Mg2Cd2S2TeSe (Pm)

Mg2Cd2S2TeSe was derived from Cd2SSe (P3m1; itself made from CdS by substitution) by making a 2 + 2 superlattice of Se and Te (10-10) planes, then replacing 50% of the Cd by Mg in an ordered pattern.

How was it computed?
Structure relaxed by PBEsol in the program VASP. Also run on that structure: the hybrid HSE06 (VASP). Relaxed separately: the machine-learned potential PET-MAD-S 1.6+D3(BJ).

Computing times, on virtual CPUs of a shared server
Method | k-points | One run
PBEsol (VASP) | 6×4×2 | 3.1 min on 2 CPUs
r2SCAN (VASP) | 6×4×2 | 4.2 min on 6 CPUs
HSE06 (VASP) | 4×2×1 | 1.9 min on 12 CPUs
PET-MAD-S 1.6+D3(BJ) | n/a | under 1 s on 1 CPU
One run is the wall time to compute the 16-atom cell from scratch, at fixed geometry with those k-points, plus any analysis of its bands, orbitals and charges, which differs between methods.

Spin-orbit coupling is left out of the properties listed below, though the crystal holds Te. The formation energy's elemental references include the S8 molecule.

Where are the atoms?
The crystal is monoclinic (Pm). Its primitive cell in extended XYZ format, in Å:
16
Lattice="4.2478 0 0 0 6.8993 0.004 0 0.0084 14.6262" pbc="T T T"
S 2.124 2.609 1.276
S 2.124 2.601 8.572
S 0 2.657 4.919
S 0 2.674 12.07
Te 0 6.051 14.542
Te 2.124 5.951 3.697
Se 0 6.087 7.49
Se 2.124 5.991 10.836
Cd 0 3.263 14.587
Cd 0 3.435 7.37
Cd 0 0.131 5.06
Cd 0 0.132 11.96
Mg 2.124 3.164 3.716
Mg 2.124 3.392 10.942
Mg 2.124 0.198 1.224
Mg 2.124 0.142 8.527

What does the calculation predict?
Method | Band gap (eV) | Formation energy (eV/atom) | Volume per atom (Å³) | Bulk modulus (GPa)
PBEsol | 0.85 | −0.848 | 26.79 | n/a
HSE06 | 1.82 | n/a | n/a | n/a
PET-MAD-S 1.6+D3(BJ) | n/a | −1.089 | 26.73 | 50

In PBEsol the gap is direct in this ordered cell; the valence edge is mainly Te p; the conduction edge is mainly Cd s and S s.

What is known of its stability?
At 0 K, PET-MAD-S 1.6+D3(BJ) finds no imaginary vibration in a supercell of 64 atoms.